Relaxed structures: PtAg2

Films of PtAg2 with (10-11) faces were cut to different thicknesses. Each has the bulk's composition, and bare surfaces. Indices refer to the conventional cell of the ordered crystal (P-3m1). On the cubic axes of the simpler crystal in which Ag and Pt aren't told apart, (10-11) is of the type {511}. The in-plane lattice was held at the bulk's, and all atoms relaxed.

The (10-11) surface of PtAg2 (P-3m1), 4.6 Å film, relaxed in r2SCAN:
6
Lattice="2.8175 0 0 -1.4088 7.5261 0 0 0 16.819" pbc="T T F"
Ag 0 5.643 6.611
Pt 1.409 0.662 7.438
Ag 1.409 3.497 7.707
Ag 1.409 6.418 9.112
Pt 0 1.727 9.381
Ag 0 4.272 10.208

The (10-11) surface of PtAg2 (P-3m1), 4.6 Å film, relaxed in PBEsol:
6
Lattice="2.7946 0 0 -1.3973 7.4388 0 0 0 16.819" pbc="T T F"
Ag 0 5.577 6.627
Pt 1.397 0.677 7.425
Ag 1.397 3.469 7.759
Ag 1.397 6.331 9.06
Pt 0 1.685 9.394
Ag 0 4.223 10.192

The (10-11) surface of PtAg2 (P-3m1), 6.9 Å film, relaxed in r2SCAN:
9
Lattice="2.8175 0 0 -1.4088 7.5261 0 0 0 19.1075" pbc="T T F"
Ag 0 5.705 6.489
Pt 1.409 0.8 7.436
Ag 1.409 3.555 7.806
Ag 1.409 6.336 8.851
Pt 0 1.593 9.554
Ag 0 4.376 10.256
Ag 0 7.157 11.301
Pt 1.409 2.386 11.672
Ag 1.409 5.007 12.619

The (10-11) surface of PtAg2 (P-3m1), 6.9 Å film, relaxed in PBEsol:
9
Lattice="2.7946 0 0 -1.3973 7.4388 0 0 0 19.1075" pbc="T T F"
Ag 0 5.613 6.526
Pt 1.397 0.779 7.436
Ag 1.397 3.503 7.844
Ag 1.397 6.262 8.854
Pt 0 1.574 9.554
Ag 0 4.325 10.254
Ag 0 7.084 11.263
Pt 1.397 2.369 11.671
Ag 1.397 4.974 12.582

The (10-11) surface of PtAg2 (P-3m1), 9.2 Å film, relaxed in r2SCAN:
12
Lattice="2.8175 0 0 -1.4088 7.5261 0 0 0 21.396" pbc="T T F"
Ag 0 5.688 6.435
Pt 1.409 0.771 7.465
Ag 1.409 3.526 7.777
Ag 1.409 6.269 8.797
Pt 0 1.635 9.575
Ag 0 4.332 10.282
Ag 0 7.176 11.114
Pt 1.409 2.347 11.821
Ag 1.409 5.239 12.599
Ag 0 0.456 13.619
Pt 0 3.211 13.931
Ag 0 5.82 14.961

The (10-11) surface of PtAg2 (P-3m1), 9.2 Å film, relaxed in PBEsol:
12
Lattice="2.7946 0 0 -1.3973 7.4388 0 0 0 21.396" pbc="T T F"
Ag 0 5.597 6.488
Pt 1.397 0.753 7.47
Ag 1.397 3.479 7.829
Ag 1.397 6.2 8.817
Pt 0 1.609 9.575
Ag 0 4.28 10.288
Ag 0 7.094 11.108
Pt 1.397 2.327 11.821
Ag 1.397 5.174 12.578
Ag 0 0.457 13.567
Pt 0 3.183 13.926
Ag 0 5.777 14.908

The (10-11) surface of PtAg2 (P-3m1), 11.4 Å film, relaxed in r2SCAN:
15
Lattice="2.8175 0 0 -1.4088 7.5261 0 0 0 23.6844" pbc="T T F"
Ag 0 5.704 6.405
Pt 1.409 0.787 7.48
Ag 1.409 3.536 7.749
Ag 1.409 6.266 8.763
Pt 0 1.649 9.595
Ag 0 4.336 10.252
Ag 0 7.139 11.075
Pt 1.409 2.389 11.842
Ag 1.409 5.166 12.609
Ag 0 0.442 13.432
Pt 0 3.13 14.089
Ag 0 6.039 14.922
Ag 1.409 1.242 15.935
Pt 1.409 3.992 16.204
Ag 1.409 6.6 17.28

The (10-11) surface of PtAg2 (P-3m1), 11.4 Å film, relaxed in PBEsol:
15
Lattice="2.7946 0 0 -1.3973 7.4388 0 0 0 23.6844" pbc="T T F"
Ag 0 5.612 6.465
Pt 1.397 0.765 7.489
Ag 1.397 3.488 7.816
Ag 1.397 6.195 8.793
Pt 0 1.618 9.6
Ag 0 4.284 10.272
Ag 0 7.057 11.082
Pt 1.397 2.361 11.842
Ag 1.397 5.105 12.602
Ag 0 0.439 13.412
Pt 0 3.105 14.085
Ag 0 5.966 14.891
Ag 1.397 1.235 15.869
Pt 1.397 3.958 16.196
Ag 1.397 6.55 17.219
